Relaxed structures: Cu6Hg3As4S12

A uniaxial stress strained Cu6Hg3As4S12 along [0001]. Positive strain is tensile. The atoms and the rest of the lattice relaxed, so that the only stress is the imposed one.

Cu6Hg3As4S12 (R3), relaxed in PBEsol:
{"group": "R3", "cell": {"a": 13.632, "c": 9.248}, "sites": [["As", "3a", 0, 0, 0.0008], ["As", "9b", 0.167, 0.1151, 0.6871], ["Cu", "9b", 0.0349, 0.5967, 0.696], ["Cu", "9b", 0.0509, 0.1541, 0.3673], ["Hg", "9b", 0.1081, 0.3632, 0.69], ["S", "9b", 0.0374, 0.6086, 0.4511], ["S", "9b", 0.0589, 0.1676, 0.1218], ["S", "9b", 0.1096, 0.3437, 0.4145], ["S", "9b", 0.1934, 0.1298, 0.4426]]}

Cu6Hg3As4S12 (R3), -1% uniaxial strain along [0001], relaxed in PBEsol:
{"group": "R3", "cell": {"a": 13.67, "c": 9.156}, "sites": [["As", "3a", 0, 0, 0.9979], ["As", "9b", 0.1676, 0.1155, 0.6884], ["Cu", "9b", 0.0346, 0.5958, 0.6964], ["Cu", "9b", 0.0508, 0.1539, 0.368], ["Hg", "9b", 0.1073, 0.3623, 0.6924], ["S", "9b", 0.0368, 0.6088, 0.45], ["S", "9b", 0.0586, 0.1673, 0.1205], ["S", "9b", 0.1096, 0.3432, 0.4139], ["S", "9b", 0.1931, 0.1296, 0.4419]]}

Cu6Hg3As4S12 (R3), -2% uniaxial strain along [0001], relaxed in PBEsol:
{"group": "R3", "cell": {"a": 13.71, "c": 9.063}, "sites": [["As", "3a", 0, 0, 0.9948], ["As", "9b", 0.1681, 0.1157, 0.6897], ["Cu", "9b", 0.0341, 0.5949, 0.6969], ["Cu", "9b", 0.0508, 0.1539, 0.3685], ["Hg", "9b", 0.1066, 0.3614, 0.6951], ["S", "9b", 0.0364, 0.609, 0.4489], ["S", "9b", 0.0583, 0.167, 0.1188], ["S", "9b", 0.1096, 0.3428, 0.4135], ["S", "9b", 0.1928, 0.1294, 0.4411]]}

Cu6Hg3As4S12 (R3), -3% uniaxial strain along [0001], relaxed in PBEsol:
{"group": "R3", "cell": {"a": 13.749, "c": 8.971}, "sites": [["As", "3a", 0, 0, 0.9918], ["As", "9b", 0.1688, 0.1162, 0.6911], ["Cu", "9b", 0.0336, 0.5938, 0.6973], ["Cu", "9b", 0.0508, 0.1539, 0.3692], ["Hg", "9b", 0.1061, 0.3607, 0.6977], ["S", "9b", 0.0358, 0.6092, 0.4476], ["S", "9b", 0.058, 0.1668, 0.1174], ["S", "9b", 0.1094, 0.3424, 0.4129], ["S", "9b", 0.1924, 0.1291, 0.4404]]}

Cu6Hg3As4S12 (R3), -3% uniaxial strain along [0001], other dimensions held, relaxed in PBEsol:
{"group": "R3", "cell": {"a": 13.632, "c": 8.971}, "sites": [["As", "3a", 0, 0, 0.9903], ["As", "9b", 0.167, 0.1144, 0.6911], ["Cu", "9b", 0.0345, 0.5957, 0.6976], ["Cu", "9b", 0.0502, 0.1518, 0.3687], ["Hg", "9b", 0.1051, 0.3614, 0.696], ["S", "9b", 0.0371, 0.6085, 0.4485], ["S", "9b", 0.0584, 0.1664, 0.1179], ["S", "9b", 0.1097, 0.3416, 0.4129], ["S", "9b", 0.1935, 0.1296, 0.4414]]}
